Relaxed structures: WMoO6

Biaxial strain was applied to WMoO6 in the (001) plane. Positive strain is tensile. The atoms and the rest of the lattice relaxed, so that the only stress is the imposed one.

WMoO6 (P4mm), -1% biaxial strain in the (001) plane, relaxed in r2SCAN (VASP) (doubtful):
{"group": "P4mm", "cell": {"a": 5.243, "c": 4.062}, "sites": [["Mo", "1b", 0.5, 0.5, 0.9141], ["O", "1a", 0, 0, 0.5106], ["O", "1b", 0.5, 0.5, 0.4946], ["O", "4d", 0.2508, 0.2508, 0], ["W", "1a", 0, 0, 0.0808]]}

WMoO6 (P4mm), -1% biaxial strain in the (001) plane, relaxed in PBE (VASP):
{"group": "P4mm", "cell": {"a": 5.278, "c": 4.126}, "sites": [["Mo", "1b", 0.5, 0.5, 0.9149], ["O", "1a", 0, 0, 0.5053], ["O", "1b", 0.5, 0.5, 0.5004], ["O", "4d", 0.2508, 0.2508, 0.9998], ["W", "1a", 0, 0, 0.0802]]}

WMoO6 (P4mm), +1% biaxial strain in the (001) plane, relaxed in r2SCAN (VASP) (doubtful):
{"group": "P4mm", "cell": {"a": 5.348, "c": 3.974}, "sites": [["Mo", "1b", 0.5, 0.5, 0.929], ["O", "1a", 0, 0, 0.507], ["O", "1b", 0.5, 0.5, 0.4987], ["O", "4d", 0.2507, 0.2507, 0.0002], ["W", "1a", 0, 0, 0.0646]]}

WMoO6 (P4mm), +1% biaxial strain in the (001) plane, relaxed in PBE (VASP):
{"group": "P4mm", "cell": {"a": 5.385, "c": 4.019}, "sites": [["Mo", "1b", 0.5, 0.5, 0.93], ["O", "1a", 0, 0, 0.5038], ["O", "1b", 0.5, 0.5, 0.5024], ["O", "4d", 0.2507, 0.2507, 0.0001], ["W", "1a", 0, 0, 0.0637]]}

WMoO6 (P4mm), +2% biaxial strain in the (001) plane, relaxed in r2SCAN (VASP) (doubtful):
{"group": "P4mm", "cell": {"a": 5.401, "c": 3.942}, "sites": [["Mo", "1b", 0.5, 0.5, 0.9355], ["O", "1a", 0, 0, 0.505], ["O", "1b", 0.5, 0.5, 0.501], ["O", "4d", 0.2505, 0.2505, 0.0003], ["W", "1a", 0, 0, 0.0574]]}

WMoO6 (P4mm), +2% biaxial strain in the (001) plane, relaxed in PBE (VASP):
{"group": "P4mm", "cell": {"a": 5.438, "c": 3.982}, "sites": [["Mo", "1b", 0.5, 0.5, 0.9365], ["O", "1a", 0, 0, 0.5024], ["O", "1b", 0.5, 0.5, 0.504], ["O", "4d", 0.2506, 0.2506, 0.0001], ["W", "1a", 0, 0, 0.0565]]}

WMoO6 (P4mm), +2% biaxial strain in the (001) plane, other dimensions held, relaxed in r2SCAN (VASP) (doubtful):
{"group": "P4mm", "cell": {"a": 5.401, "c": 4.014}, "sites": [["Mo", "1b", 0.5, 0.5, 0.932], ["O", "1a", 0, 0, 0.4998], ["O", "1b", 0.5, 0.5, 0.5063], ["O", "4d", 0.2505, 0.2505, 0.9999], ["W", "1a", 0, 0, 0.0622]]}

WMoO6 (P4mm), +2% biaxial strain in the (001) plane, other dimensions held, relaxed in PBE (VASP):
{"group": "P4mm", "cell": {"a": 5.438, "c": 4.066}, "sites": [["Mo", "1b", 0.5, 0.5, 0.9325], ["O", "1a", 0, 0, 0.496], ["O", "1b", 0.5, 0.5, 0.5105], ["O", "4d", 0.2505, 0.2505, 0.9998], ["W", "1a", 0, 0, 0.0617]]}
